Computed properties of Ba2CuIrGe6 (Amm2)

Ba2CuIrGe6 was built from BaCuGe3 (I4mm) by replacing 50% of the Cu by Ag in an ordered pattern, then replacing Ag by Ir.

Method
The DFT code relaxed the cell in r2SCAN, with the DFT code's soft PAW datasets, plane waves to 500 eV, Gaussian smearing of 0.1 eV. A copy was also relaxed with PBEsol and the machine-learned potential MACE-MPA-0.

Computing times, on virtual CPUs of a shared AMD EPYC server
Method | k-points | One run
r2SCAN | 6×6×5 | 2.3 min on 1 CPU
PBEsol | 6×6×5 | 87 s on 1 CPU
r2SCAN (second run) | 6×6×5 | 1.8 min on 1 CPU
HSE06 | 6×6×5 | 2.4 min on 8 CPUs
MACE-MPA-0 | n/a | under 1 s on 1 CPU
One run is the wall time to compute the 10-atom cell from scratch, at fixed geometry with those k-points, plus any analysis of its bands, orbitals and charges, which differs between methods.

The density of states is a broadened average over interpolated bands, and can be 20% or more from the value at the Fermi level itself.

Properties
Formation energy (eV/atom): r2SCAN gives −0.465, PBEsol gives −0.503, MACE-MPA-0 gives −0.432
Volume per atom (Å³): r2SCAN gives 21.37, PBEsol gives 20.71, MACE-MPA-0 gives 22.03
Bulk modulus (GPa): PBEsol gives 77, MACE-MPA-0 gives 62
Density of states at E_F (states/eV per atom): r2SCAN gives 0.39, PBEsol gives 0.40
Shear modulus (GPa): PBEsol gives 43, MACE-MPA-0 gives 30

It has no band gap in r2SCAN, and the states at the Fermi level are mainly Ge p. It has none in HSE06 either.

Stability
At 0 K, r2SCAN finds no imaginary vibration at the zone centre.

Structure
data_Ba2CuIrGe6
_symmetry_space_group_name_H-M 'Amm2'
_symmetry_Int_Tables_number 38
_cell_length_a 6.46
_cell_length_b 6.494
_cell_length_c 10.189
_cell_angle_alpha 90
_cell_angle_beta 90
_cell_angle_gamma 90
loop_
_atom_site_label
_atom_site_fract_x
_atom_site_fract_y
_atom_site_fract_z
Ir1 0.5 0 0.1458
Cu1 0 0 0.6456
Ge1 0 0 0.3933
Ge2 0.5 0 0.9013
Ge3 0.2545 0.2442 0.2487
Ba1 0 0 0.993
Ba2 0.5 0 0.4997